Relaxed structures: ZrIr5P

In ZrIr5P, one Zr atom in 4 was replaced by Na, Nb or Hf. All runs used one cell of 28 atoms, in which the atoms and the lattice relaxed.

ZrIr5P (P4/mmm), relaxed in PBEsol (VASP):
{"group": "P4/mmm", "cell": {"a": 3.941, "c": 6.694}, "sites": [["Ir", "1c", 0.5, 0.5, 0], ["Ir", "4i", 0, 0.5, 0.2939], ["P", "1d", 0.5, 0.5, 0.5], ["Zr", "1a", 0, 0, 0]]}

ZrIr5P (P4/mmm), relaxed in PBEsol+SOC (our DFT code):
{"group": "P4/mmm", "cell": {"a": 3.936, "c": 6.699}, "sites": [["Ir", "1c", 0.5, 0.5, 0], ["Ir", "4i", 0, 0.5, 0.2942], ["P", "1d", 0.5, 0.5, 0.5], ["Zr", "1a", 0, 0, 0]]}

ZrIr5P (P4/mmm), relaxed in r2SCAN+SOC (our DFT code):
{"group": "P4/mmm", "cell": {"a": 3.954, "c": 6.728}, "sites": [["Ir", "1c", 0.5, 0.5, 0], ["Ir", "4i", 0, 0.5, 0.2947], ["P", "1d", 0.5, 0.5, 0.5], ["Zr", "1a", 0, 0, 0]]}

ZrIr5P (P4/mmm), relaxed in HSE06 (our DFT code):
{"group": "P4/mmm", "cell": {"a": 3.94, "c": 6.681}, "sites": [["Ir", "1c", 0.5, 0.5, 0], ["Ir", "4i", 0, 0.5, 0.2946], ["P", "1d", 0.5, 0.5, 0.5], ["Zr", "1a", 0, 0, 0]]}

Na substituting for Zr in ZrIr5P (P4/mmm), 1 in 4, relaxed in r2SCAN (our DFT code):
{"group": "I4/mmm", "cell": {"a": 7.892, "c": 13.418}, "sites": [["Ir", "8h", 0.2496, 0.2496, 0.5], ["Ir", "16n", 0, 0.2478, 0.1472], ["Ir", "16n", 0, 0.2506, 0.3515], ["Na", "2a", 0, 0, 0], ["P", "8f", 0.25, 0.25, 0.25], ["Zr", "2b", 0, 0, 0.5], ["Zr", "4c", 0, 0.5, 0]]}

Na substituting for Zr in ZrIr5P (P4/mmm), 1 in 4, relaxed in PBEsol (VASP):
{"group": "I4/mmm", "cell": {"a": 7.862, "c": 13.379}, "sites": [["Ir", "8h", 0.2492, 0.2492, 0.5], ["Ir", "16n", 0, 0.2474, 0.1466], ["Ir", "16n", 0, 0.2508, 0.3518], ["Na", "2a", 0, 0, 0], ["P", "8f", 0.25, 0.25, 0.25], ["Zr", "2b", 0, 0, 0.5], ["Zr", "4c", 0, 0.5, 0]]}

Na substituting for Zr in ZrIr5P (P4/mmm), 1 in 4, relaxed in PBEsol+SOC (our DFT code):
{"group": "I4/mmm", "cell": {"a": 7.848, "c": 13.401}, "sites": [["Ir", "8h", 0.2495, 0.2495, 0.5], ["Ir", "16n", 0, 0.2476, 0.1468], ["Ir", "16n", 0, 0.2507, 0.3519], ["Na", "2a", 0, 0, 0], ["P", "8f", 0.25, 0.25, 0.25], ["Zr", "2b", 0, 0, 0.5], ["Zr", "4c", 0, 0.5, 0]]}

Na substituting for Zr in ZrIr5P (P4/mmm), 1 in 4, relaxed in r2SCAN+SOC (our DFT code):
{"group": "I4/mmm", "cell": {"a": 7.884, "c": 13.451}, "sites": [["Ir", "8h", 0.2497, 0.2497, 0.5], ["Ir", "16n", 0, 0.2478, 0.147], ["Ir", "16n", 0, 0.2506, 0.3516], ["Na", "2a", 0, 0, 0], ["P", "8f", 0.25, 0.25, 0.25], ["Zr", "2b", 0, 0, 0.5], ["Zr", "4c", 0, 0.5, 0]]}

Na substituting for Zr in ZrIr5P (P4/mmm), 1 in 4, relaxed in HSE06 (our DFT code):
{"group": "I4/mmm", "cell": {"a": 7.874, "c": 13.306}, "sites": [["Ir", "8h", 0.2491, 0.2491, 0.5], ["Ir", "16n", 0, 0.2492, 0.1478], ["Ir", "16n", 0, 0.2505, 0.3521], ["Na", "2a", 0, 0, 0], ["P", "8f", 0.25, 0.25, 0.25], ["Zr", "2b", 0, 0, 0.5], ["Zr", "4c", 0, 0.5, 0]]}

Nb substituting for Zr in ZrIr5P (P4/mmm), 1 in 4, relaxed in r2SCAN (our DFT code):
{"group": "I4/mmm", "cell": {"a": 7.897, "c": 13.401}, "sites": [["Ir", "8h", 0.2473, 0.2473, 0], ["Ir", "16n", 0, 0.2469, 0.1456], ["Ir", "16n", 0, 0.2506, 0.3523], ["Nb", "2a", 0, 0, 0], ["P", "8f", 0.25, 0.25, 0.25], ["Zr", "2b", 0, 0, 0.5], ["Zr", "4c", 0, 0.5, 0]]}

Nb substituting for Zr in ZrIr5P (P4/mmm), 1 in 4, relaxed in PBEsol (VASP):
{"group": "I4/mmm", "cell": {"a": 7.871, "c": 13.343}, "sites": [["Ir", "8h", 0.2475, 0.2475, 0], ["Ir", "16n", 0, 0.2469, 0.1453], ["Ir", "16n", 0, 0.2506, 0.3528], ["Nb", "2a", 0, 0, 0], ["P", "8f", 0.25, 0.25, 0.25], ["Zr", "2b", 0, 0, 0.5], ["Zr", "4c", 0, 0.5, 0]]}

Nb substituting for Zr in ZrIr5P (P4/mmm), 1 in 4, relaxed in PBEsol+SOC (our DFT code):
{"group": "I4/mmm", "cell": {"a": 7.862, "c": 13.344}, "sites": [["Ir", "8h", 0.2475, 0.2475, 0], ["Ir", "16n", 0, 0.2469, 0.1454], ["Ir", "16n", 0, 0.2505, 0.3527], ["Nb", "2a", 0, 0, 0], ["P", "8f", 0.25, 0.25, 0.25], ["Zr", "2b", 0, 0, 0.5], ["Zr", "4c", 0, 0.5, 0]]}

Nb substituting for Zr in ZrIr5P (P4/mmm), 1 in 4, relaxed in r2SCAN+SOC (our DFT code):
{"group": "I4/mmm", "cell": {"a": 7.895, "c": 13.406}, "sites": [["Ir", "8h", 0.2474, 0.2474, 0], ["Ir", "16n", 0, 0.2467, 0.1455], ["Ir", "16n", 0, 0.2505, 0.3524], ["Nb", "2a", 0, 0, 0], ["P", "8f", 0.25, 0.25, 0.25], ["Zr", "2b", 0, 0, 0.5], ["Zr", "4c", 0, 0.5, 0]]}

Nb substituting for Zr in ZrIr5P (P4/mmm), 1 in 4, relaxed in HSE06 (our DFT code):
{"group": "I4/mmm", "cell": {"a": 7.862, "c": 13.33}, "sites": [["Ir", "8h", 0.2473, 0.2473, 0], ["Ir", "16n", 0, 0.2468, 0.1456], ["Ir", "16n", 0, 0.2506, 0.3524], ["Nb", "2a", 0, 0, 0], ["P", "8f", 0.25, 0.25, 0.25], ["Zr", "2b", 0, 0, 0.5], ["Zr", "4c", 0, 0.5, 0]]}

Hf substituting for Zr in ZrIr5P (P4/mmm), 1 in 4, relaxed in r2SCAN (our DFT code):
{"group": "I4/mmm", "cell": {"a": 7.908, "c": 13.432}, "sites": [["Hf", "2a", 0, 0, 0], ["Ir", "8h", 0.2496, 0.2496, 0], ["Ir", "16n", 0, 0.2494, 0.147], ["Ir", "16n", 0, 0.2501, 0.3525], ["P", "8f", 0.25, 0.25, 0.25], ["Zr", "2b", 0, 0, 0.5], ["Zr", "4c", 0, 0.5, 0]]}

Hf substituting for Zr in ZrIr5P (P4/mmm), 1 in 4, relaxed in PBEsol (VASP):
{"group": "I4/mmm", "cell": {"a": 7.879, "c": 13.377}, "sites": [["Hf", "2a", 0, 0, 0], ["Ir", "8h", 0.2495, 0.2495, 0], ["Ir", "16n", 0, 0.2494, 0.1465], ["Ir", "16n", 0, 0.2501, 0.353], ["P", "8f", 0.25, 0.25, 0.25], ["Zr", "2b", 0, 0, 0.5], ["Zr", "4c", 0, 0.5, 0]]}

Hf substituting for Zr in ZrIr5P (P4/mmm), 1 in 4, relaxed in PBEsol+SOC (our DFT code):
{"group": "I4/mmm", "cell": {"a": 7.869, "c": 13.387}, "sites": [["Hf", "2a", 0, 0, 0], ["Ir", "8h", 0.2497, 0.2497, 0], ["Ir", "16n", 0, 0.2495, 0.1468], ["Ir", "16n", 0, 0.2501, 0.3528], ["P", "8f", 0.25, 0.25, 0.25], ["Zr", "2b", 0, 0, 0.5], ["Zr", "4c", 0, 0.5, 0]]}

Hf substituting for Zr in ZrIr5P (P4/mmm), 1 in 4, relaxed in r2SCAN+SOC (our DFT code):
{"group": "I4/mmm", "cell": {"a": 7.904, "c": 13.443}, "sites": [["Hf", "2a", 0, 0, 0], ["Ir", "8h", 0.2495, 0.2495, 0], ["Ir", "16n", 0, 0.2494, 0.147], ["Ir", "16n", 0, 0.2501, 0.3525], ["P", "8f", 0.25, 0.25, 0.25], ["Zr", "2b", 0, 0, 0.5], ["Zr", "4c", 0, 0.5, 0]]}

Hf substituting for Zr in ZrIr5P (P4/mmm), 1 in 4, relaxed in HSE06 (our DFT code):
{"group": "I4/mmm", "cell": {"a": 7.878, "c": 13.356}, "sites": [["Hf", "2a", 0, 0, 0], ["Ir", "8h", 0.2498, 0.2498, 0], ["Ir", "16n", 0, 0.2497, 0.1471], ["Ir", "16n", 0, 0.2501, 0.3526], ["P", "8f", 0.25, 0.25, 0.25], ["Zr", "2b", 0, 0, 0.5], ["Zr", "4c", 0, 0.5, 0]]}
